Relaxed structures: Ta2NiGe

Films of Ta2NiGe were cut with (001) or (100) faces. Each has the bulk's composition, and bare surfaces. Indices refer to the conventional cell of the ordered crystal (P21/m). The in-plane lattice was held at the bulk's, and all atoms relaxed.

The (001) surface of Ta2NiGe (P21/m), 13.1 Å film, relaxed in r2SCAN:
16
Lattice="5.114 0 0 0 3.6069 0 0 0 25.0507" pbc="T T F"
Ge 1.244 0.902 6.903
Ta 3.865 0.902 6.964
Ni 2.502 2.705 7.83
Ta 0.03 2.705 8.722
Ta 2.774 0.902 9.66
Ni 0.071 0.902 10.624
Ge 1.444 2.705 11.109
Ta 3.934 2.705 11.974
Ta 1.525 0.902 13.077
Ge 4.015 0.902 13.942
Ni 0.274 2.705 14.427
Ta 2.684 2.705 15.391
Ta 0.315 0.902 16.328
Ni 2.957 0.902 17.221
Ta 1.594 2.705 18.087
Ge 4.215 2.705 18.148

The (001) surface of Ta2NiGe (P21/m), 13.1 Å film, relaxed in PBEsol:
16
Lattice="5.1024 0 0 0 3.6038 0 0 0 25.0507" pbc="T T F"
Ge 1.221 0.901 6.948
Ta 3.834 0.901 7.013
Ni 2.474 2.703 7.871
Ta 0.006 2.703 8.752
Ta 2.763 0.901 9.691
Ni 0.064 0.901 10.642
Ge 1.434 2.703 11.118
Ta 3.916 2.703 11.981
Ta 1.53 0.901 13.069
Ge 4.013 0.901 13.933
Ni 0.28 2.703 14.409
Ta 2.683 2.703 15.36
Ta 0.338 0.901 16.299
Ni 2.972 0.901 17.179
Ta 1.612 2.703 18.037
Ge 4.225 2.703 18.103

The (001) surface of Ta2NiGe (P21/m), 13.1 Å film, relaxed in r2SCAN+rVV10:
16
Lattice="5.1015 0 0 0 3.5984 0 0 0 25.0507" pbc="T T F"
Ge 1.239 0.9 6.917
Ta 3.852 0.9 6.971
Ni 2.495 2.699 7.847
Ta 0.028 2.699 8.734
Ta 2.765 0.9 9.67
Ni 0.071 0.9 10.626
Ge 1.439 2.699 11.115
Ta 3.923 2.699 11.976
Ta 1.522 0.9 13.075
Ge 4.007 0.9 13.936
Ni 0.273 2.699 14.424
Ta 2.68 2.699 15.381
Ta 0.316 0.9 16.317
Ni 2.95 0.9 17.204
Ta 1.593 2.699 18.08
Ge 4.206 2.699 18.133

The (100) surface of Ta2NiGe (P21/m), 9.6 Å film, relaxed in r2SCAN:
16
Lattice="3.6069 0 0 0 7.0586 0 0 0 20.8051" pbc="T T F"
Ta 2.705 2.826 6.835
Ge 0.902 0.937 6.92
Ta 2.705 6.095 6.865
Ni 0.902 4.413 7.334
Ni 2.705 0.953 8.632
Ge 2.705 4.432 8.907
Ta 0.902 6.366 9.323
Ta 0.902 2.562 9.492
Ta 2.705 0.981 11.313
Ta 2.705 4.235 11.482
Ge 0.902 6.17 11.898
Ni 0.902 2.589 12.173
Ni 2.705 6.188 13.471
Ge 2.705 2.606 13.885
Ta 0.902 4.506 13.94
Ta 0.902 0.717 13.97

The (100) surface of Ta2NiGe (P21/m), 9.6 Å film, relaxed in PBEsol:
16
Lattice="3.6038 0 0 0 6.9813 0 0 0 20.8051" pbc="T T F"
Ta 2.703 2.799 6.825
Ta 2.703 6.032 6.868
Ge 0.901 0.933 6.955
Ni 0.901 4.367 7.341
Ni 2.703 0.943 8.649
Ge 2.703 4.378 8.905
Ta 0.901 6.289 9.331
Ta 0.901 2.537 9.503
Ta 2.703 0.967 11.302
Ta 2.703 4.197 11.474
Ge 0.901 6.107 11.9
Ni 0.901 2.561 12.156
Ni 2.703 6.118 13.465
Ge 2.703 2.57 13.85
Ta 0.901 4.453 13.937
Ta 0.901 0.705 13.98

The (100) surface of Ta2NiGe (P21/m), 9.6 Å film, relaxed in r2SCAN+rVV10:
16
Lattice="3.5984 0 0 0 7.0315 0 0 0 20.8051" pbc="T T F"
Ta 2.699 2.813 6.832
Ge 0.9 0.933 6.94
Ta 2.699 6.071 6.862
Ni 0.9 4.4 7.335
Ni 2.699 0.944 8.642
Ge 2.699 4.412 8.903
Ta 0.9 6.333 9.333
Ta 0.9 2.552 9.492
Ta 2.699 0.977 11.313
Ta 2.699 4.227 11.472
Ge 0.9 6.149 11.902
Ni 0.9 2.585 12.163
Ni 2.699 6.161 13.47
Ge 2.699 2.596 13.865
Ta 0.9 4.49 13.944
Ta 0.9 0.716 13.973
